Relaxed structures: Ti2Fe4AlGa

The amount of Hf in Ti2Fe4AlGa was varied, by putting it in place of one Ti atom (14-fold site) in cells of 32 and 16 atoms. In each cell the atoms and the lattice relaxed.

Ti2Fe4AlGa (Pmma), spin-polarized, relaxed in r2SCAN (doubtful):
{"group": "Pmma", "cell": {"a": 4.208, "b": 5.677, "c": 8.416}, "sites": [["Al", "2e", 0.25, 0, 0.8859], ["Fe", "4k", 0.25, 0.2323, 0.6256], ["Fe", "4k", 0.25, 0.2521, 0.124], ["Ga", "2e", 0.25, 0, 0.362], ["Ti", "2f", 0.25, 0.5, 0.3709], ["Ti", "2f", 0.25, 0.5, 0.8802]]}

Ti2Fe4AlGa (Pmma), spin-polarized, relaxed in PBEsol:
{"group": "Pmma", "cell": {"a": 4.109, "b": 5.676, "c": 8.218}, "sites": [["Al", "2e", 0.25, 0, 0.8786], ["Fe", "4k", 0.25, 0.2449, 0.6239], ["Fe", "4k", 0.25, 0.2504, 0.1254], ["Ga", "2e", 0.25, 0, 0.3705], ["Ti", "2f", 0.25, 0.5, 0.3747], ["Ti", "2f", 0.25, 0.5, 0.8752]]}

Hf substituting for Ti (14-fold site) in Ti2Fe4AlGa (Pmma), 12.5% Hf, spin-polarized, relaxed in PBEsol:
{"group": "Fmm2", "cell": {"a": 8.262, "b": 11.392, "c": 16.524}, "sites": [["Al", "8b", 0.25, 0.25, 0.1238], ["Al", "8c", 0, 0.2489, 0.0021], ["Fe", "8c", 0, 0.1245, 0.1257], ["Fe", "8c", 0, 0.1269, 0.6274], ["Fe", "8c", 0, 0.1273, 0.8741], ["Fe", "8c", 0, 0.1303, 0.3719], ["Fe", "16e", 0.2456, 0.127, 0.9998], ["Fe", "16e", 0.2499, 0.1272, 0.2506], ["Ga", "8b", 0.25, 0.25, 0.3767], ["Ga", "8c", 0, 0.2499, 0.7477], ["Hf", "4a", 0, 0, 0.4996], ["Ti", "4a", 0, 0, 0.0003], ["Ti", "4a", 0, 0, 0.2503], ["Ti", "4a", 0, 0, 0.7493], ["Ti", "8d", 0.2468, 0, 0.8739], ["Ti", "8d", 0.2475, 0, 0.1261]]}

Hf substituting for Ti (14-fold site) in Ti2Fe4AlGa (Pmma), 25% Hf, spin-polarized, relaxed in r2SCAN (doubtful):
16
Lattice="0 -4.4105 0 -5.5607 0 0 0 0 -8.8347" pbc="T T T"
Fe -4.247 -2.205 -8.833
Fe -1.314 -2.205 -8.833
Ti -2.78 0 -8.83
Fe -4.296 0 -6.663
Fe -1.265 0 -6.663
Ti -2.78 -2.205 -6.648
Ga 0 -2.205 -6.622
Fe -4.316 -2.205 -4.426
Fe -1.244 -2.205 -4.426
Hf -2.78 0 -4.422
Al 0 0 -4.379
Ti -2.78 -2.205 -2.189
Al 0 -2.205 -2.22
Fe -4.265 0 -2.167
Fe -1.296 0 -2.167
Ga 0 0 -0.024

Hf substituting for Ti (14-fold site) in Ti2Fe4AlGa (Pmma), 25% Hf, spin-polarized, relaxed in PBEsol (doubtful: it relaxed to a cell whose proportions differ from the given one's by over 8%):
16
Lattice="0 -4.1511 0 -5.7146 0 0 0 0 -8.3048" pbc="T T T"
Fe -4.309 -2.076 -8.294
Fe -1.406 -2.076 -8.294
Ti -2.857 -2.076 -6.272
Fe -4.346 0 -6.283
Fe -1.368 0 -6.283
Ga 0 -2.076 -6.214
Fe -4.341 -2.076 -4.156
Fe -1.373 -2.076 -4.156
Hf -2.857 0 -4.157
Al 0 0 -4.112
Al 0 -2.076 -2.083
Ti -2.857 -2.076 -2.037
Fe -4.305 0 -2.028
Fe -1.41 0 -2.028
Ti -2.857 0 -0.004
Ga 0 0 -0.039
